Relaxed structures: CsClF

In CsClF, every Cs atom was replaced by Li or Na. Each began in the structure of CsClF, and the atoms and the lattice relaxed within its symmetry.

CsClF (I4/mmm), relaxed in PBEsol (VASP):
{"group": "I4/mmm", "cell": {"a": 4.229, "c": 18.665}, "sites": [["Cl", "4e", 0, 0, 0.4436], ["Cs", "4e", 0, 0, 0.1631], ["F", "4e", 0, 0, 0.3179]]}

CsClF (I4/mmm), relaxed in BEEF-vdW (VASP):
{"group": "I4/mmm", "cell": {"a": 4.39, "c": 19.575}, "sites": [["Cl", "4e", 0, 0, 0.4459], ["Cs", "4e", 0, 0, 0.1648], ["F", "4e", 0, 0, 0.3186]]}

CsClF (I4/mmm), relaxed in PBEsol+D3 (SIESTA):
{"group": "I4/mmm", "cell": {"a": 4.215, "c": 18.62}, "sites": [["Cl", "4e", 0, 0, 0.4427], ["Cs", "4e", 0, 0, 0.1627], ["F", "4e", 0, 0, 0.3173]]}

LiClF (I4/mmm), unstable to distortion according to a learned potential, relaxed in PBEsol (VASP):
{"group": "I4/mmm", "cell": {"a": 3.121, "c": 17.842}, "sites": [["Cl", "4e", 0, 0, 0.4439], ["F", "4e", 0, 0, 0.3023], ["Li", "4e", 0, 0, 0.1966]]}

LiClF (I4/mmm), unstable to distortion according to a learned potential, relaxed in BEEF-vdW (VASP):
{"group": "I4/mmm", "cell": {"a": 3.186, "c": 19.281}, "sites": [["Cl", "4e", 0, 0, 0.4481], ["F", "4e", 0, 0, 0.3003], ["Li", "4e", 0, 0, 0.203]]}

LiClF (I4/mmm), unstable to distortion according to a learned potential, relaxed in PBEsol+D3 (SIESTA):
{"group": "I4/mmm", "cell": {"a": 3.117, "c": 17.653}, "sites": [["Cl", "4e", 0, 0, 0.4422], ["F", "4e", 0, 0, 0.3027], ["Li", "4e", 0, 0, 0.194]]}

NaClF (I4/mmm), unstable to distortion according to a learned potential, relaxed in PBEsol (VASP):
{"group": "I4/mmm", "cell": {"a": 3.361, "c": 18.049}, "sites": [["Cl", "4e", 0, 0, 0.4434], ["F", "4e", 0, 0, 0.3092], ["Na", "4e", 0, 0, 0.182]]}

NaClF (I4/mmm), unstable to distortion according to a learned potential, relaxed in BEEF-vdW (VASP):
{"group": "I4/mmm", "cell": {"a": 3.425, "c": 19.074}, "sites": [["Cl", "4e", 0, 0, 0.4466], ["F", "4e", 0, 0, 0.309], ["Na", "4e", 0, 0, 0.1863]]}

NaClF (I4/mmm), unstable to distortion according to a learned potential, relaxed in PBEsol+D3 (SIESTA):
{"group": "I4/mmm", "cell": {"a": 3.356, "c": 17.986}, "sites": [["Cl", "4e", 0, 0, 0.4424], ["F", "4e", 0, 0, 0.309], ["Na", "4e", 0, 0, 0.1809]]}
